Relaxed structures: N2O

Hydrostatic pressure was applied to N2O. The atoms and the lattice relaxed at each pressure.

N2O (Pnma), at 2 GPa, relaxed in HSE06+D3 (VASP):
{"group": "Pnma", "cell": {"a": 5.782, "b": 5.369, "c": 5.22}, "sites": [["N", "4c", 0.1369, 0.25, 0.094], ["N", "4c", 0.1379, 0.25, 0.8787], ["O", "4c", 0.1344, 0.25, 0.3212]]}

N2O (Pnma), at 2 GPa, relaxed in rev-vdW-DF2 (VASP):
{"group": "Pnma", "cell": {"a": 5.694, "b": 5.234, "c": 5.217}, "sites": [["N", "4c", 0.1323, 0.25, 0.0969], ["N", "4c", 0.1351, 0.25, 0.8787], ["O", "4c", 0.1281, 0.25, 0.3265]]}

N2O (Pnma), at 2 GPa, relaxed in r2SCAN+D3(BJ) (VASP):
{"group": "Pnma", "cell": {"a": 5.632, "b": 5.186, "c": 5.18}, "sites": [["N", "4c", 0.1307, 0.25, 0.0971], ["N", "4c", 0.1332, 0.25, 0.8784], ["O", "4c", 0.1265, 0.25, 0.327]]}

N2O (Pnma), at 4 GPa, relaxed in HSE06+D3 (VASP):
{"group": "Pnma", "cell": {"a": 5.602, "b": 5.18, "c": 5.108}, "sites": [["N", "4c", 0.1339, 0.25, 0.0937], ["N", "4c", 0.1376, 0.25, 0.874], ["O", "4c", 0.1285, 0.25, 0.3257]]}

N2O (Pnma), at 4 GPa, relaxed in rev-vdW-DF2 (VASP):
{"group": "Pnma", "cell": {"a": 5.533, "b": 5.063, "c": 5.112}, "sites": [["N", "4c", 0.1303, 0.25, 0.0961], ["N", "4c", 0.1352, 0.25, 0.8736], ["O", "4c", 0.124, 0.25, 0.3302]]}

N2O (Pnma), at 4 GPa, relaxed in r2SCAN+D3(BJ) (VASP):
{"group": "Pnma", "cell": {"a": 5.49, "b": 5.039, "c": 5.084}, "sites": [["N", "4c", 0.1291, 0.25, 0.0944], ["N", "4c", 0.134, 0.25, 0.8718], ["O", "4c", 0.1224, 0.25, 0.3284]]}

N2O (Pnma), at 6 GPa, relaxed in HSE06+D3 (VASP):
{"group": "Pnma", "cell": {"a": 5.482, "b": 5.043, "c": 5.034}, "sites": [["N", "4c", 0.1322, 0.25, 0.0938], ["N", "4c", 0.1374, 0.25, 0.871], ["O", "4c", 0.1251, 0.25, 0.3289]]}

N2O (Pnma), at 6 GPa, relaxed in rev-vdW-DF2 (VASP):
{"group": "Pnma", "cell": {"a": 5.424, "b": 4.944, "c": 5.04}, "sites": [["N", "4c", 0.1287, 0.25, 0.0955], ["N", "4c", 0.1354, 0.25, 0.87], ["O", "4c", 0.1206, 0.25, 0.3326]]}

N2O (Pnma), at 6 GPa, relaxed in r2SCAN+D3(BJ) (VASP):
{"group": "Pnma", "cell": {"a": 5.393, "b": 4.929, "c": 5.017}, "sites": [["N", "4c", 0.1286, 0.25, 0.0946], ["N", "4c", 0.1344, 0.25, 0.8692], ["O", "4c", 0.1209, 0.25, 0.3316]]}

N2O (Pnma), at 8 GPa, relaxed in HSE06+D3 (VASP):
{"group": "Pnma", "cell": {"a": 5.391, "b": 4.941, "c": 4.977}, "sites": [["N", "4c", 0.1308, 0.25, 0.0935], ["N", "4c", 0.1372, 0.25, 0.8684], ["O", "4c", 0.1225, 0.25, 0.3311]]}

N2O (Pnma), at 8 GPa, relaxed in rev-vdW-DF2 (VASP):
{"group": "Pnma", "cell": {"a": 5.337, "b": 4.856, "c": 4.985}, "sites": [["N", "4c", 0.128, 0.25, 0.0952], ["N", "4c", 0.1354, 0.25, 0.8674], ["O", "4c", 0.119, 0.25, 0.3348]]}

N2O (Pnma), at 8 GPa, relaxed in r2SCAN+D3(BJ) (VASP):
{"group": "Pnma", "cell": {"a": 5.314, "b": 4.846, "c": 4.965}, "sites": [["N", "4c", 0.1281, 0.25, 0.0945], ["N", "4c", 0.1347, 0.25, 0.867], ["O", "4c", 0.1195, 0.25, 0.3338]]}
